Orthorhombic ScHfLuTi5 from first principles

ScHfLuTi5 was derived from ScHfZr6 (Amm2) by replacing 83.3% of the Zr by Ti in an ordered pattern, then replacing Zr by Lu.

VASP relaxed the cell in r2SCAN, with PBE PAW potentials (Sc_sv, Ti_sv, Lu, Hf_pv), a 500 eV cutoff, Gaussian smearing of 0.1 eV. A copy was also relaxed with PBEsol (GPAW) and the machine-learned potential MACE-MPA-0.

Computing times, on virtual CPUs of a shared Intel Xeon server
Method | k-points | One run
r2SCAN (VASP) | 8×8×8 | not given
r2SCAN (GPAW) | 8×8×8 | 21 min on 8 CPUs
PBEsol (GPAW) | 8×8×8 | 6.9 min on 8 CPUs
mBEEF (VASP) | 8×8×8 | not given
MACE-MPA-0 | n/a | under 1 s on 1 CPU
One run is the wall time to compute the 8-atom cell from scratch, at fixed geometry with those k-points, plus any analysis of its bands, orbitals and charges, which differs between methods.

The density of states is a broadened average over interpolated bands, and can be 20% or more from the value at the Fermi level itself.

data_ScHfLuTi5
_symmetry_space_group_name_H-M 'Amm2'
_symmetry_Int_Tables_number 38
_cell_length_a 4.788
_cell_length_b 6.222
_cell_length_c 10.715
_cell_angle_alpha 90
_cell_angle_beta 90
_cell_angle_gamma 90
loop_
_atom_site_label
_atom_site_fract_x
_atom_site_fract_y
_atom_site_fract_z
Sc1 0 0 0.0052
Lu1 0.5 0 0.8284
Ti1 0.5 0 0.3282
Ti2 0 0.2327 0.2466
Ti3 0.5 0.2485 0.0879
Hf1 0 0 0.4998

At 0 K, MACE-MPA-0 finds no imaginary vibration in a supercell of 64 atoms. In r2SCAN it is unstable against its elements.

Property | Method and value
Formation energy (eV/atom) | r2SCAN gives 0.079, PBEsol gives 0.072, MACE-MPA-0 gives 0.086
Volume per atom (Å³) | r2SCAN gives 19.95, PBEsol gives 19.15, MACE-MPA-0 gives 19.67
Bulk modulus (GPa) | MACE-MPA-0 gives 95
Density of states at E_F (states/eV per atom) | r2SCAN gives 0.83, PBEsol gives 0.89

It has no band gap in r2SCAN, and the states at the Fermi level are mainly Ti d.